Relaxed structures: RhCo3Ni2

In RhCo3Ni2, a fraction x of the Co atoms was replaced by Ru. Every composition used one cell of 12 atoms with 6 of these sites, and the atoms and the lattice relaxed.

RhCo3Ni2 (Pm), spin-polarized, relaxed in r2SCAN:
{"group": "Pm", "cell": {"a": 2.554, "b": 4.088, "c": 6.62, "beta": 101.12}, "sites": [["Co", "1b", 0.1066, 0.5, 0.2136], ["Co", "1b", 0.4431, 0.5, 0.8863], ["Co", "1b", 0.7816, 0.5, 0.5633], ["Ni", "1a", 0.5528, 0, 0.1057], ["Ni", "1a", 0.8936, 0, 0.7869], ["Rh", "1a", 0.2223, 0, 0.4443]]}

RhRu3Ni2 (Pm), relaxed in r2SCAN (doubtful: a missing or small moment may come from starting with too little spin, or none):
{"group": "Pm", "cell": {"a": 2.669, "b": 4.161, "c": 6.977, "beta": 101.01}, "sites": [["Ni", "1a", 0.553, 0, 0.106], ["Ni", "1a", 0.8918, 0, 0.7836], ["Rh", "1a", 0.2225, 0, 0.445], ["Ru", "1b", 0.1066, 0.5, 0.2132], ["Ru", "1b", 0.4444, 0.5, 0.8891], ["Ru", "1b", 0.7816, 0.5, 0.5632]]}
